Relaxed structures: Cs4ZnAs2

In Cs4ZnAs2, a fraction x of the As atoms was replaced by P. Every composition used one cell of 7 atoms with 2 of these sites, and the atoms and the lattice relaxed.

Cs4ZnAs2 (R-3m), relaxed in LDA (GPAW):
{"group": "R-3m", "cell": {"a": 6.028, "c": 27.457}, "sites": [["As", "6c", 0, 0, 0.0824], ["Cs", "6c", 0, 0, 0.2087], ["Cs", "6c", 0, 0, 0.374], ["Zn", "3a", 0, 0, 0]]}

Cs4ZnAs2 (R-3m), relaxed in r2SCANh (our DFT code):
{"group": "R-3m", "cell": {"a": 6.274, "c": 28.277}, "sites": [["As", "6c", 0, 0, 0.0809], ["Cs", "6c", 0, 0, 0.2084], ["Cs", "6c", 0, 0, 0.3749], ["Zn", "3a", 0, 0, 0]]}

Cs4ZnAsP (R3m), relaxed in HSE06 (our DFT code):
{"group": "R3m", "cell": {"a": 6.255, "c": 27.996}, "sites": [["As", "3a", 0, 0, 0.919], ["Cs", "3a", 0, 0, 0.207], ["Cs", "3a", 0, 0, 0.3788], ["Cs", "3a", 0, 0, 0.6223], ["Cs", "3a", 0, 0, 0.7904], ["P", "3a", 0, 0, 0.0808], ["Zn", "3a", 0, 0, 0.0017]]}

Cs4ZnAsP (R3m), relaxed in LDA (GPAW):
{"group": "R3m", "cell": {"a": 5.982, "c": 27.05}, "sites": [["As", "3a", 0, 0, 0.0823], ["Cs", "3a", 0, 0, 0.2103], ["Cs", "3a", 0, 0, 0.3737], ["Cs", "3a", 0, 0, 0.6242], ["Cs", "3a", 0, 0, 0.7926], ["P", "3a", 0, 0, 0.9184], ["Zn", "3a", 0, 0, 0.9986]]}

Cs4ZnAsP (R3m), relaxed in r2SCANh (our DFT code):
{"group": "R3m", "cell": {"a": 6.224, "c": 27.873}, "sites": [["As", "3a", 0, 0, 0.9194], ["Cs", "3a", 0, 0, 0.2072], ["Cs", "3a", 0, 0, 0.3762], ["Cs", "3a", 0, 0, 0.6252], ["Cs", "3a", 0, 0, 0.7902], ["P", "3a", 0, 0, 0.0803], ["Zn", "3a", 0, 0, 0.0016]]}

Cs4ZnP2 (R-3m), relaxed in PBEsol (our DFT code):
{"group": "R-3m", "cell": {"a": 6.054, "c": 27.081}, "sites": [["Cs", "6c", 0, 0, 0.2088], ["Cs", "6c", 0, 0, 0.3771], ["P", "6c", 0, 0, 0.0811], ["Zn", "3a", 0, 0, 0]]}

Cs4ZnP2 (R-3m), relaxed in LDA (GPAW):
{"group": "R-3m", "cell": {"a": 5.936, "c": 26.637}, "sites": [["Cs", "6c", 0, 0, 0.2091], ["Cs", "6c", 0, 0, 0.3756], ["P", "6c", 0, 0, 0.0815], ["Zn", "3a", 0, 0, 0]]}

Cs4ZnP2 (R-3m), relaxed in r2SCANh (our DFT code):
{"group": "R-3m", "cell": {"a": 6.173, "c": 27.465}, "sites": [["Cs", "6c", 0, 0, 0.2086], ["Cs", "6c", 0, 0, 0.3762], ["P", "6c", 0, 0, 0.08], ["Zn", "3a", 0, 0, 0]]}
